Relaxed structures: BeZnSeTe

In BeZnSeTe, one Se atom in 7 was replaced by P, Sb or Bi. All runs used one cell of 28 atoms, in which the atoms and the lattice relaxed.

BeZnSeTe (R3m), relaxed in r2SCAN (VASP):
{"group": "R3m", "cell": {"a": 4.008, "c": 19.553}, "sites": [["Be", "3a", 0, 0, 0.2445], ["Se", "3a", 0, 0, 0.1308], ["Te", "3a", 0, 0, 0.62], ["Zn", "3a", 0, 0, 0.7547]]}

P substituting for Se in BeZnSeTe (R3m), 1 in 7, relaxed in r2SCAN (VASP):
{"group": "R3", "cell": {"a": 10.546, "c": 19.584}, "sites": [["Be", "3a", 0, 0, 0.2399], ["Be", "9b", 0.0475, 0.8102, 0.9099], ["Be", "9b", 0.1424, 0.4278, 0.2429], ["P", "3a", 0, 0, 0.133], ["Se", "9b", 0.0495, 0.8105, 0.7972], ["Se", "9b", 0.1416, 0.4269, 0.1303], ["Te", "3a", 0, 0, 0.6201], ["Te", "9b", 0.0474, 0.8094, 0.2871], ["Te", "9b", 0.1427, 0.4283, 0.621], ["Zn", "3a", 0, 0, 0.7548], ["Zn", "9b", 0.0479, 0.8091, 0.4218], ["Zn", "9b", 0.1564, 0.4448, 0.757]]}

P substituting for Se in BeZnSeTe (R3m), 1 in 7, relaxed in PBEsol (GPAW):
{"group": "R3", "cell": {"a": 10.465, "c": 19.447}, "sites": [["Be", "3a", 0, 0, 0.7589], ["Be", "9b", 0.0478, 0.2388, 0.4233], ["Be", "9b", 0.1436, 0.7142, 0.7564], ["P", "3a", 0, 0, 0.8666], ["Se", "9b", 0.0479, 0.2397, 0.5364], ["Se", "9b", 0.144, 0.7167, 0.8696], ["Te", "3a", 0, 0, 0.38], ["Te", "9b", 0.0478, 0.2384, 0.0456], ["Te", "9b", 0.1427, 0.7141, 0.3796], ["Zn", "3a", 0, 0, 0.2456], ["Zn", "9b", 0.0443, 0.2221, 0.9101], ["Zn", "9b", 0.1422, 0.7145, 0.2453]]}

Sb substituting for Se in BeZnSeTe (R3m), 1 in 7, relaxed in r2SCAN (VASP):
{"group": "R3", "cell": {"a": 10.644, "c": 19.741}, "sites": [["Be", "3a", 0, 0, 0.7471], ["Be", "9b", 0.0483, 0.2378, 0.4238], ["Be", "9b", 0.1438, 0.7151, 0.7559], ["Sb", "3a", 0, 0, 0.8673], ["Se", "9b", 0.0456, 0.2349, 0.5363], ["Se", "9b", 0.1445, 0.7138, 0.8687], ["Te", "3a", 0, 0, 0.3797], ["Te", "9b", 0.0484, 0.2405, 0.0482], ["Te", "9b", 0.1404, 0.7149, 0.378], ["Zn", "3a", 0, 0, 0.2451], ["Zn", "9b", 0.0484, 0.2441, 0.9146], ["Zn", "9b", 0.14, 0.7132, 0.2447]]}

Sb substituting for Se in BeZnSeTe (R3m), 1 in 7, relaxed in PBEsol (GPAW):
{"group": "R3", "cell": {"a": 10.558, "c": 19.604}, "sites": [["Be", "3a", 0, 0, 0.7467], ["Be", "9b", 0.0484, 0.238, 0.4236], ["Be", "9b", 0.1438, 0.7152, 0.7556], ["Sb", "3a", 0, 0, 0.8669], ["Se", "9b", 0.0453, 0.235, 0.5365], ["Se", "9b", 0.1448, 0.7141, 0.8687], ["Te", "3a", 0, 0, 0.3801], ["Te", "9b", 0.0485, 0.2405, 0.0482], ["Te", "9b", 0.1404, 0.7149, 0.378], ["Zn", "3a", 0, 0, 0.246], ["Zn", "9b", 0.0484, 0.244, 0.9147], ["Zn", "9b", 0.1394, 0.7127, 0.2448]]}

Bi substituting for Se in BeZnSeTe (R3m), 1 in 7, spin-polarized, relaxed in r2SCAN (VASP):
{"group": "R3", "cell": {"a": 10.735, "c": 19.582}, "sites": [["Be", "3a", 0, 0, 0.7389], ["Be", "9b", 0.0454, 0.2359, 0.4238], ["Be", "9b", 0.1449, 0.7142, 0.7557], ["Bi", "3a", 0, 0, 0.8743], ["Se", "9b", 0.0406, 0.231, 0.5372], ["Se", "9b", 0.1439, 0.7093, 0.8692], ["Te", "3a", 0, 0, 0.3804], ["Te", "9b", 0.0483, 0.2404, 0.0477], ["Te", "9b", 0.1403, 0.7147, 0.3802], ["Zn", "3a", 0, 0, 0.2457], ["Zn", "9b", 0.0518, 0.2548, 0.9119], ["Zn", "9b", 0.1379, 0.7085, 0.2445]]}

Bi substituting for Se in BeZnSeTe (R3m), 1 in 7, spin-polarized, relaxed in PBEsol (GPAW) (doubtful):
{"group": "R3", "cell": {"a": 10.595, "c": 19.609}, "sites": [["Be", "3a", 0, 0, 0.743], ["Be", "9b", 0.0481, 0.2375, 0.4236], ["Be", "9b", 0.1439, 0.7152, 0.7553], ["Bi", "3a", 0, 0, 0.8675], ["Se", "9b", 0.044, 0.2333, 0.5366], ["Se", "9b", 0.1448, 0.7129, 0.8687], ["Te", "3a", 0, 0, 0.3802], ["Te", "9b", 0.0486, 0.2408, 0.0487], ["Te", "9b", 0.14, 0.715, 0.3781], ["Zn", "3a", 0, 0, 0.246], ["Zn", "9b", 0.0498, 0.2508, 0.9154], ["Zn", "9b", 0.1384, 0.7115, 0.2447]]}
